Relaxed structures: Fe3Ge

Films of Fe3Ge with (111) faces were cut to different thicknesses. Each has the bulk's composition, and bare surfaces. The in-plane lattice was held at the bulk's, and all atoms relaxed.

The (111) surface of Fe3Ge (Pm-3m), 4.2 Å film, spin-polarized, relaxed in PBEsol (GPAW):
8
Lattice="5.0873 0 0 -2.5436 4.4057 0 0 0 15.0768" pbc="T T F"
Ge 2.544 1.469 6.273
Fe 0 1.471 6.583
Fe -1.27 3.67 6.583
Fe 1.27 3.67 6.583
Fe 1.274 0.735 8.494
Fe 3.814 0.735 8.494
Fe 2.544 2.935 8.494
Ge 0 2.937 8.804

The (111) surface of Fe3Ge (Pm-3m), 6.2 Å film, spin-polarized, relaxed in PBEsol (GPAW):
12
Lattice="5.0873 0 0 -2.5436 4.4057 0 0 0 17.1536" pbc="T T F"
Ge 2.544 1.469 6.314
Fe 0 1.444 6.563
Fe -1.293 3.684 6.563
Fe 1.293 3.684 6.563
Fe 1.272 0.734 8.577
Fe 3.815 0.734 8.577
Ge 0 2.937 8.577
Fe 2.544 2.937 8.577
Fe 2.544 0.024 10.591
Fe 1.293 2.191 10.591
Fe 3.794 2.191 10.591
Ge 0 0 10.839

The (111) surface of Fe3Ge (Pm-3m), 8.3 Å film, spin-polarized, relaxed in PBEsol (GPAW):
16
Lattice="5.0873 0 0 -2.5436 4.4057 0 0 0 19.2305" pbc="T T F"
Ge 2.544 1.469 6.29
Fe 0 1.447 6.557
Fe -1.29 3.682 6.557
Fe 1.29 3.682 6.557
Fe 1.284 0.741 8.56
Fe 3.804 0.741 8.56
Ge 0 2.937 8.598
Fe 2.544 2.923 8.56
Ge 0 0 10.633
Fe 2.544 0.014 10.671
Fe 1.284 2.196 10.671
Fe 3.804 2.196 10.671
Fe 0 1.49 12.673
Fe -1.253 3.661 12.673
Fe 1.253 3.661 12.673
Ge 2.544 1.469 12.941
